Computed properties of V3PtN (Pmmm)

The starting structure is a calculated one from the Alexandria database (agm003109363).

How was it computed?
The geometry is from r2SCAN (our DFT code, 500 eV cutoff) under symmetry constraints. Values from the hybrid HSE06 (our DFT code), PBEsol (our DFT code) and the machine-learned potential MACE-MPA-0 follow a separate relaxation.

Computing times, on virtual CPUs of a shared AMD EPYC server
Method | k-points | One run
r2SCAN (our DFT code) | 14×10×7 | 53 s on 1 CPU
r2SCAN (VASP) | 14×10×7 | not given
PBEsol (our DFT code) | 14×10×7 | 38 s on 1 CPU
MS-PBEl (VASP) | 14×10×7 | not given
r2SCAN+SOC (our DFT code) | 14×10×7 | 1.7 min on 2 CPUs
HSE06 (our DFT code) | 11×8×6 | 73 s on 4 CPUs
MACE-MPA-0 | n/a | under 1 s on 1 CPU
One run is the wall time to compute the 5-atom cell from scratch, at fixed geometry with those k-points, plus any analysis of its bands, orbitals and charges, which differs between methods.

HSE06 tends to make a metal's bands too wide and its moments too large, so a GGA is often nearer to measurement. The density of states is a broadened average over interpolated bands, and can be 20% or more from the value at the Fermi level itself.

Where are the atoms?
The crystal is orthorhombic (Pmmm). Its primitive cell in extended XYZ format, in Å:
5
Lattice="2.7655 0 0 0 3.9341 0 0 0 5.4776" pbc="T T T"
N 0 1.967 0
V 0 0 0
V 1.383 1.967 1.374
V 1.383 1.967 4.104
Pt 0 0 2.739

What does the calculation predict?
Property | r2SCAN | HSE06 | PBEsol | MACE-MPA-0
Formation energy (eV/atom) | −0.821 | −0.815 | −0.838 | −0.792
Volume per atom (Å³) | 11.92 | 11.72 | 11.72 | 12.21
Bulk modulus (GPa) | n/a | n/a | 255 | 194
Density of states at E_F (states/eV per atom) | 0.78 | 0.42 | 0.82 | n/a
Shear modulus (GPa) | n/a | n/a | 124 | 68
Debye temperature from elasticity (K) | n/a | n/a | 509 | 381
Highest phonon at Γ (cm⁻¹) | n/a | n/a | 737 | 525

It has no band gap in r2SCAN, and the states at the Fermi level are mainly V d. It has none in HSE06 either.

What is known of its stability?
At 0 K, PBEsol finds no imaginary vibration at the zone centre.